Monoclinic Sr2HfZr2O8 from first principles

This crystal was derived from Sr2Hf3O8 (C2/m) by replacing 66.7% of the Hf by Zr in an ordered pattern.

Method
The geometry is from HSE06 (our DFT code, 420 eV cutoff) under symmetry constraints. Single-point runs followed with the hybrid DD-r2SCANH (our DFT code). Values from r2SCAN (our DFT code) and the machine-learned potential MACE-MPA-0 follow a separate relaxation.

Computing times, on virtual CPUs of a shared AMD EPYC server
Method | k-points | One run
HSE06 (our DFT code) | 4×4×5 | 1.8 min on 2 CPUs
r2SCAN (our DFT code) | 4×4×5 | 73 s on 1 CPU
DD-r2SCANH (our DFT code) | 3×3×3 | 60 s on 2 CPUs
HSE06+BSE (VASP) | 4×4×4 | not given
MACE-MPA-0 | n/a | under 1 s on 1 CPU
One run is the wall time to compute the 13-atom cell from scratch, at fixed geometry with those k-points, plus any analysis of its bands, orbitals and charges, which differs between methods. One run of DD-r2SCANH (our DFT code) leaves out the run for its permittivity. The time of a method with +BSE in its name includes its semilocal bands and screening, but not the run whose gap it borrows.

DD-r2SCANH is a dielectric-dependent global hybrid on r2SCAN, whose share of exact exchange is 1/ε∞. By the cell's electronic permittivity in r2SCAN, 1/ε∞ is 27.8%.

Properties
Property | Method and value
Band gap (eV) | HSE06 gives 5.70, r2SCAN gives 4.59, DD-r2SCANH gives 7.09
Formation energy (eV/atom) | HSE06 gives −3.436, r2SCAN gives −3.590, MACE-MPA-0 gives −3.453
Volume per atom (Å³) | HSE06 gives 15.27, r2SCAN gives 15.31, MACE-MPA-0 gives 15.73
Bulk modulus (GPa) | MACE-MPA-0 gives 99
Harmonic-mean electron mass (m_e) | r2SCAN gives 1.515
Harmonic-mean hole mass (m_e) | r2SCAN gives 2.41
Shear modulus (GPa) | MACE-MPA-0 gives 38

In HSE06 the gap is indirect. Excitons were added by the Bethe-Salpeter equation (HSE06+BSE, in VASP), on PBEsol bands moved rigidly to the gap of HSE06. In tests, such excitons' binding energies lay up to 35% above those of published calculations. The ions are held still. In a polar crystal their screening weakens the real binding, at times severalfold if it is well under 1 eV. The equation's k-mesh and limited bands can put its refractive index 5% off, or 10% near the absorption edge. HSE06's gap is often 1 to 3 eV too narrow in a wide-gap crystal, and about 1 eV in a thin film, which puts the excitons too low by as much, and an index up to 15% too high. In HSE06+BSE, the lowest direct exciton's binding energy is 0.96 eV, the lowest bright exciton's energy is 5.00 eV and the mean refractive index at 589 nm is 2.02. The binding energy counts from the smallest direct gap, and that exciton is dark or weak.

Stability
At 0 K, HSE06 finds no imaginary vibration at the zone centre.

Structure
data_Sr2HfZr2O8
_symmetry_space_group_name_H-M 'C2/m'
_symmetry_Int_Tables_number 12
_cell_length_a 11.855
_cell_length_b 6.565
_cell_length_c 5.458
_cell_angle_alpha 90
_cell_angle_beta 110.78
_cell_angle_gamma 90
loop_
_atom_site_label
_atom_site_fract_x
_atom_site_fract_y
_atom_site_fract_z
O1 0.0959 0 0.406
O2 0.3977 0 0.5461
O3 0.397 0.2843 0.1079
Sr1 0.7198 0 0.1576
Hf1 0 0 0
Zr1 0 0.2631 0.5

Sr has 6 O at 2.47 to 2.63 Å; Hf has 6 O at 2.09 to 2.10 Å; Zr has 6 O at 2.04 to 2.23 Å.